Triclinic Y2Sc4AlGaN8 from first principles

This crystal was derived from YSc2AlN4 (Cm; itself made from ScN by substitution) by replacing 50% of the Al by Ga in an ordered pattern.

How was it computed?
VASP relaxed the cell in r2SCAN, with PBE PAW potentials (N, Al, Sc_sv, Ga_d, Y_sv), a 520 eV cutoff, Gaussian smearing of 0.02 eV. That geometry also served for the hybrid HSEsol (VASP). A copy was also relaxed with PBEsol (VASP).

Computing times, on virtual CPUs of a shared Intel Xeon server
Method | k-points | One run
r2SCAN (VASP) | 5×5×5 | 3 min on 12 CPUs
PBEsol (VASP) | 5×5×5 | 2.7 min on 6 CPUs
SCAN (VASP) | 5×5×5 | 8.8 min on 4 CPUs
HSEsol (VASP) | 3×3×3 | 14 min on 16 CPUs
One run is the wall time to compute the 16-atom cell from scratch, at fixed geometry with those k-points, plus any analysis of its bands, orbitals and charges, which differs between methods.

Where are the atoms?
The crystal is triclinic (P1). Its primitive cell in POSCAR format:
Y2Sc4AlGaN8
1.0
1.5919 -0.7698 5.2101
6.3593 -0.0008 0.002
-3.1807 5.6879 0.0301
N Ga Al Sc Y
8 1 1 4 2
Direct
0.248 0.1214 0.3661
0.2416 0.6178 0.3571
0.2223 0.1455 0.8911
0.22 0.6353 0.8911
0.7665 0.8637 0.1235
0.7699 0.3754 0.1237
0.7423 0.859 0.5907
0.7432 0.3601 0.5904
0.0243 0.0105 0.0322
0.0242 0.5114 0.0351
0.993 0.9981 0.4925
0.9928 0.4984 0.4936
0.505 0.7491 0.2512
0.5054 0.2493 0.2511
0.5025 0.2522 0.7553
0.4991 0.7529 0.7553

What does the calculation predict?
Band gap (eV): r2SCAN gives 0.96, HSEsol gives 1.52, PBEsol gives 0.44
Formation energy (eV/atom): r2SCAN gives −1.704, PBEsol gives −1.601
Volume per atom (Å³): r2SCAN gives 11.79, PBEsol gives 11.55
Harmonic-mean electron mass (m_e): r2SCAN gives 0.330, PBEsol gives 0.276

In r2SCAN the gap is indirect; the valence edge is mainly N p; the conduction edge is mainly Sc d and Y d.

What is known of its stability?
At 0 K, the machine-learned potential PET-MAD-S 1.6 finds no imaginary vibration in a supercell of 32 atoms.